Relaxed structures: BiAlO3

In BiAlO3, every Bi atom was replaced by Ti, Sb or Lu. Each began in the structure of BiAlO3, and the atoms and the lattice relaxed within its symmetry.

BiAlO3 (R3m), unstable to distortion according to a learned potential, relaxed in HSE06 (VASP):
{"group": "R3m", "cell": {"a": 5.367, "c": 6.725}, "sites": [["Al", "3a", 0, 0, 0.5465], ["Bi", "3a", 0, 0, 0.9865], ["O", "9b", 0.1726, 0.3451, 0.4073]]}

BiAlO3 (R3m), unstable to distortion according to a learned potential, relaxed in vdW-DF3-opt2 (Quantum ESPRESSO):
{"group": "R3m", "cell": {"a": 5.386, "c": 6.733}, "sites": [["Al", "3a", 0, 0, 0.5473], ["Bi", "3a", 0, 0, 0.9936], ["O", "9b", 0.1721, 0.3443, 0.4047]]}

BiAlO3 (R3m), unstable to distortion according to a learned potential, relaxed in rSCAN (VASP):
{"group": "R3m", "cell": {"a": 5.35, "c": 6.697}, "sites": [["Al", "3a", 0, 0, 0.5474], ["Bi", "3a", 0, 0, 0.9915], ["O", "9b", 0.1721, 0.3443, 0.4053]]}

TiAlO3 (R3m), spin-polarized, unstable to distortion according to a learned potential, relaxed in PBEsol (VASP):
{"group": "R3m", "cell": {"a": 5.123, "c": 6.732}, "sites": [["Al", "3a", 0, 0, 0.556], ["O", "9b", 0.1742, 0.3484, 0.416], ["Ti", "3a", 0, 0, 0.9509]]}

TiAlO3 (R3m), spin-polarized, unstable to distortion according to a learned potential, relaxed in r2SCAN (VASP):
{"group": "R3m", "cell": {"a": 5.148, "c": 6.708}, "sites": [["Al", "3a", 0, 0, 0.5558], ["O", "9b", 0.1734, 0.3469, 0.4163], ["Ti", "3a", 0, 0, 0.9503]]}

TiAlO3 (R3m), spin-polarized, unstable to distortion according to a learned potential, relaxed in rSCAN (VASP):
{"group": "R3m", "cell": {"a": 5.138, "c": 6.699}, "sites": [["Al", "3a", 0, 0, 0.5559], ["O", "9b", 0.1734, 0.3468, 0.4161], ["Ti", "3a", 0, 0, 0.9505]]}

SbAlO3 (R3m), relaxed in vdW-DF3-opt2 (Quantum ESPRESSO):
{"group": "R3m", "cell": {"a": 5.404, "c": 6.786}, "sites": [["Al", "3a", 0, 0, 0.5446], ["O", "9b", 0.1749, 0.3499, 0.4144], ["Sb", "3a", 0, 0, 0.967]]}

SbAlO3 (R3m), relaxed in rSCAN (VASP):
{"group": "R3m", "cell": {"a": 5.379, "c": 6.76}, "sites": [["Al", "3a", 0, 0, 0.5437], ["O", "9b", 0.1753, 0.3507, 0.4164], ["Sb", "3a", 0, 0, 0.9618]]}

LuAlO3 (R3m), unstable to distortion according to a learned potential, relaxed in HSE06 (VASP):
{"group": "R3m", "cell": {"a": 5.176, "c": 6.484}, "sites": [["Al", "3a", 0, 0, 0.5508], ["Lu", "3a", 0, 0, 0.0101], ["O", "9b", 0.1703, 0.3407, 0.398]]}

LuAlO3 (R3m), unstable to distortion according to a learned potential, relaxed in PBEsol (VASP):
{"group": "R3m", "cell": {"a": 5.171, "c": 6.497}, "sites": [["Al", "3a", 0, 0, 0.5508], ["Lu", "3a", 0, 0, 0.0074], ["O", "9b", 0.1708, 0.3415, 0.3989]]}

LuAlO3 (R3m), unstable to distortion according to a learned potential, relaxed in r2SCAN (VASP):
{"group": "R3m", "cell": {"a": 5.171, "c": 6.475}, "sites": [["Al", "3a", 0, 0, 0.551], ["Lu", "3a", 0, 0, 0.0107], ["O", "9b", 0.1703, 0.3405, 0.3977]]}

LuAlO3 (R3m), unstable to distortion according to a learned potential, relaxed in rSCAN (VASP):
{"group": "R3m", "cell": {"a": 5.163, "c": 6.458}, "sites": [["Al", "3a", 0, 0, 0.5508], ["Lu", "3a", 0, 0, 0.0116], ["O", "9b", 0.1703, 0.3405, 0.3974]]}

LuAlO3 (R3m), held on the lattice of BiAlO3, relaxed in HSE06 (VASP):
{"group": "R3m", "cell": {"a": 5.367, "c": 6.726}, "sites": [["Al", "3a", 0, 0, 0.5494], ["Lu", "3a", 0, 0, 0.9889], ["O", "9b", 0.1717, 0.3435, 0.4055]]}

LuAlO3 (R3m), held on the lattice of BiAlO3, relaxed in PBEsol (VASP):
{"group": "R3m", "cell": {"a": 5.355, "c": 6.703}, "sites": [["Al", "3a", 0, 0, 0.5497], ["Lu", "3a", 0, 0, 0.9893], ["O", "9b", 0.1721, 0.3442, 0.4053]]}

LuAlO3 (R3m), held on the lattice of BiAlO3, relaxed in r2SCAN (VASP):
{"group": "R3m", "cell": {"a": 5.369, "c": 6.717}, "sites": [["Al", "3a", 0, 0, 0.5496], ["Lu", "3a", 0, 0, 0.9901], ["O", "9b", 0.1717, 0.3435, 0.405]]}

LuAlO3 (R3m), held on the lattice of BiAlO3, relaxed in rSCAN (VASP):
{"group": "R3m", "cell": {"a": 5.35, "c": 6.697}, "sites": [["Al", "3a", 0, 0, 0.5497], ["Lu", "3a", 0, 0, 0.9906], ["O", "9b", 0.1717, 0.3434, 0.4048]]}
